Relaxed structures: ZrTiSe4

In ZrTiSe4, one Ti atom in 4 was replaced by Mg, Ru or Pt. All runs used one cell of 24 atoms, in which the atoms and the lattice relaxed.

Mg substituting for Ti in ZrTiSe4 (P2/m), 1 in 4, relaxed in r2SCAN+rVV10:
{"group": "C2/m", "cell": {"a": 12.068, "b": 14.848, "c": 8.764, "beta": 133.23}, "sites": [["Mg", "2c", 0, 0, 0.5], ["Se", "4i", 0.1987, 0.5, 0.1629], ["Se", "4i", 0.2102, 0, 0.1787], ["Se", "8j", 0.0458, 0.1337, 0.3358], ["Se", "8j", 0.0477, 0.3761, 0.3473], ["Se", "8j", 0.2113, 0.2496, 0.1807], ["Ti", "2d", 0, 0.5, 0.5], ["Ti", "4h", 0, 0.2491, 0.5], ["Zr", "8j", 0.2477, 0.1242, 0.9938]]}

Mg substituting for Ti in ZrTiSe4 (P2/m), 1 in 4, relaxed in rVV10:
{"group": "C2/m", "cell": {"a": 12.112, "b": 14.997, "c": 8.828, "beta": 133.04}, "sites": [["Mg", "2d", 0, 0.5, 0.5], ["Se", "4i", 0.1968, 0, 0.1627], ["Se", "4i", 0.2081, 0.5, 0.1783], ["Se", "8j", 0.0475, 0.3664, 0.3356], ["Se", "8j", 0.0495, 0.1239, 0.3471], ["Se", "8j", 0.2093, 0.2503, 0.1804], ["Ti", "2c", 0, 0, 0.5], ["Ti", "4h", 0, 0.2506, 0.5], ["Zr", "8j", 0.2475, 0.3757, 0.9936]]}

Ru substituting for Ti in ZrTiSe4 (P2/m), 1 in 4, spin-polarized, relaxed in r2SCAN+rVV10:
{"group": "C2/m", "cell": {"a": 12.268, "b": 14.614, "c": 8.72, "beta": 134.18}, "sites": [["Ru", "2c", 0, 0, 0.5], ["Se", "4i", 0.2069, 0.5, 0.1841], ["Se", "4i", 0.2093, 0, 0.1739], ["Se", "8j", 0.0446, 0.3758, 0.3415], ["Se", "8j", 0.0531, 0.1246, 0.3527], ["Se", "8j", 0.2109, 0.2477, 0.1792], ["Ti", "2d", 0, 0.5, 0.5], ["Ti", "4h", 0, 0.2554, 0.5], ["Zr", "8j", 0.2406, 0.1228, 0.9793]]}

Ru substituting for Ti in ZrTiSe4 (P2/m), 1 in 4, spin-polarized, relaxed in rVV10:
{"group": "C2/m", "cell": {"a": 12.273, "b": 14.73, "c": 8.764, "beta": 133.98}, "sites": [["Ru", "2d", 0, 0.5, 0.5], ["Se", "4i", 0.204, 0, 0.1841], ["Se", "4i", 0.2062, 0.5, 0.1733], ["Se", "8j", 0.0464, 0.1241, 0.3416], ["Se", "8j", 0.0557, 0.3746, 0.3506], ["Se", "8j", 0.2084, 0.2519, 0.1791], ["Ti", "2c", 0, 0, 0.5], ["Ti", "4h", 0, 0.2468, 0.5], ["Zr", "8j", 0.2399, 0.3774, 0.9781]]}

Pt substituting for Ti in ZrTiSe4 (P2/m), 1 in 4, relaxed in r2SCAN+rVV10:
{"group": "C2/m", "cell": {"a": 12.305, "b": 14.751, "c": 8.765, "beta": 134.03}, "sites": [["Pt", "2c", 0, 0, 0.5], ["Se", "4i", 0.2111, 0.5, 0.1859], ["Se", "4i", 0.2112, 0, 0.175], ["Se", "8j", 0.0431, 0.3765, 0.3397], ["Se", "8j", 0.0515, 0.1257, 0.3546], ["Se", "8j", 0.2118, 0.2482, 0.1784], ["Ti", "2d", 0, 0.5, 0.5], ["Ti", "4h", 0, 0.2599, 0.5], ["Zr", "8j", 0.24, 0.1241, 0.9833]]}

Pt substituting for Ti in ZrTiSe4 (P2/m), 1 in 4, relaxed in rVV10:
{"group": "C2/m", "cell": {"a": 12.299, "b": 14.92, "c": 8.799, "beta": 133.74}, "sites": [["Pt", "2c", 0, 0, 0.5], ["Se", "4i", 0.2057, 0.5, 0.1818], ["Se", "4i", 0.2082, 0, 0.1738], ["Se", "8j", 0.0449, 0.3769, 0.3389], ["Se", "8j", 0.055, 0.1272, 0.3541], ["Se", "8j", 0.2094, 0.2483, 0.1782], ["Ti", "2d", 0, 0.5, 0.5], ["Ti", "4h", 0, 0.2622, 0.5], ["Zr", "8j", 0.2374, 0.124, 0.98]]}
